Mg2GaAl3O8 (Cm)

The starting structure is that of InGaZnO4 (R3m), with In replaced by Al and Zn replaced by Mg and half of the Ga replaced by Al in one ordered arrangement.

VASP relaxed the cell in PBEsol, with PBE PAW potentials (O, Mg, Al, Ga_d), a 520 eV cutoff, Gaussian smearing of 0.02 eV. A copy was also relaxed with the machine-learned potential MACE-MPA-0+D3(BJ).

Computing times, on virtual CPUs of a shared server
Method | k-points | One run
PBEsol (VASP) | 8×5×8 | 4.8 min on 2 CPUs
MACE-MPA-0+D3(BJ) | n/a | under 1 s on 1 CPU
One run is the wall time to compute the 14-atom cell from scratch, at fixed geometry with those k-points, plus any analysis of its bands, orbitals and charges, which differs between methods.

Band gap (eV): PBEsol gives 3.37
Formation energy (eV/atom): PBEsol gives −2.705, MACE-MPA-0+D3(BJ) gives −2.813
Volume per atom (Å³): PBEsol gives 10.06, MACE-MPA-0+D3(BJ) gives 10.13
Bulk modulus (GPa): MACE-MPA-0+D3(BJ) gives 177
Harmonic-mean electron mass (m_e): PBEsol gives 0.329
Harmonic-mean hole mass (m_e): PBEsol gives 1.20

In PBEsol the gap is direct; the valence edge is mainly O p; the conduction edge is mainly O s and Al s.

At 0 K, MACE-MPA-0+D3(BJ) finds no imaginary vibration in a supercell of 56 atoms.

data_Mg2GaAl3O8
_symmetry_space_group_name_H-M 'Cm'
_symmetry_Int_Tables_number 8
_cell_length_a 16.876
_cell_length_b 3.113
_cell_length_c 5.393
_cell_angle_alpha 90
_cell_angle_beta 96.11
_cell_angle_gamma 90
loop_
_atom_site_label
_atom_site_fract_x
_atom_site_fract_y
_atom_site_fract_z
O1 0.4511 0 0.1522
O2 0.0616 0 0.3549
O3 0.1776 0 0.0678
O4 0.2918 0 0.4322
O5 0.9507 0 0.6483
O6 0.559 0 0.8522
O7 0.6772 0 0.5496
O8 0.7959 0 0.9311
Mg1 0.3333 0 0.1139
Mg2 0.8333 0 0.609
Al1 0.1777 0 0.3939
Al2 0.0061 0 0.0031
Al3 0.5066 0 0.5013
Ga1 0.678 0 0.8907